Relaxed structures: HfZr5C6

In HfZr5C6, every Hf atom was replaced by Al, Ti or V. Each began in the structure of HfZr5C6, and the atoms and the lattice relaxed within its symmetry.

HfZr5C6 (C2/m), relaxed in r2SCAN (VASP):
{"group": "C2/m", "cell": {"a": 5.756, "b": 9.969, "c": 5.757, "beta": 109.49}, "sites": [["C", "4i", 0.2483, 0, 0.7515], ["C", "8j", 0.2484, 0.1655, 0.2486], ["Hf", "2a", 0, 0, 0], ["Zr", "2d", 0, 0.5, 0.5], ["Zr", "4g", 0, 0.3334, 0], ["Zr", "4h", 0, 0.1667, 0.5]]}

HfZr5C6 (C2/m), relaxed in PBEsol (VASP):
{"group": "C2/m", "cell": {"a": 5.708, "b": 9.885, "c": 5.71, "beta": 109.48}, "sites": [["C", "4i", 0.2485, 0, 0.7513], ["C", "8j", 0.2486, 0.1657, 0.2487], ["Hf", "2a", 0, 0, 0], ["Zr", "2d", 0, 0.5, 0.5], ["Zr", "4g", 0, 0.3334, 0], ["Zr", "4h", 0, 0.1668, 0.5]]}

AlZr5C6 (C2/m), relaxed in PBEsol (VASP):
{"group": "C2/m", "cell": {"a": 5.678, "b": 9.815, "c": 5.66, "beta": 109.67}, "sites": [["Al", "2a", 0, 0, 0], ["C", "4i", 0.2492, 0, 0.7507], ["C", "8j", 0.2484, 0.1659, 0.2472], ["Zr", "2d", 0, 0.5, 0.5], ["Zr", "4g", 0, 0.333, 0], ["Zr", "4h", 0, 0.1663, 0.5]]}

TiZr5C6 (C2/m), relaxed in r2SCAN (VASP):
{"group": "C2/m", "cell": {"a": 5.705, "b": 9.881, "c": 5.706, "beta": 109.49}, "sites": [["C", "4i", 0.2447, 0, 0.754], ["C", "8j", 0.245, 0.1633, 0.2451], ["Ti", "2a", 0, 0, 0], ["Zr", "2d", 0, 0.5, 0.5], ["Zr", "4g", 0, 0.3334, 0], ["Zr", "4h", 0, 0.1661, 0.5]]}

TiZr5C6 (C2/m), relaxed in PBEsol (VASP):
{"group": "C2/m", "cell": {"a": 5.654, "b": 9.793, "c": 5.657, "beta": 109.48}, "sites": [["C", "4i", 0.2445, 0, 0.7544], ["C", "8j", 0.2447, 0.1631, 0.2448], ["Ti", "2a", 0, 0, 0], ["Zr", "2d", 0, 0.5, 0.5], ["Zr", "4g", 0, 0.3335, 0], ["Zr", "4h", 0, 0.1664, 0.5]]}

VZr5C6 (C2/m), held on the lattice of HfZr5C6, relaxed in r2SCAN (VASP):
{"group": "C2/m", "cell": {"a": 5.757, "b": 9.969, "c": 5.757, "beta": 109.49}, "sites": [["C", "4i", 0.2419, 0, 0.7555], ["C", "8j", 0.2419, 0.1615, 0.2419], ["V", "2a", 0, 0, 0], ["Zr", "2d", 0, 0.5, 0.5], ["Zr", "4g", 0, 0.3334, 0], ["Zr", "4h", 0, 0.1657, 0.5]]}

VZr5C6 (C2/m), held on the lattice of HfZr5C6, relaxed in PBEsol (VASP):
{"group": "C2/m", "cell": {"a": 5.708, "b": 9.885, "c": 5.71, "beta": 109.48}, "sites": [["C", "4i", 0.2417, 0, 0.7561], ["C", "8j", 0.2417, 0.1614, 0.2416], ["V", "2a", 0, 0, 0], ["Zr", "2d", 0, 0.5, 0.5], ["Zr", "4g", 0, 0.3336, 0], ["Zr", "4h", 0, 0.1663, 0.5]]}
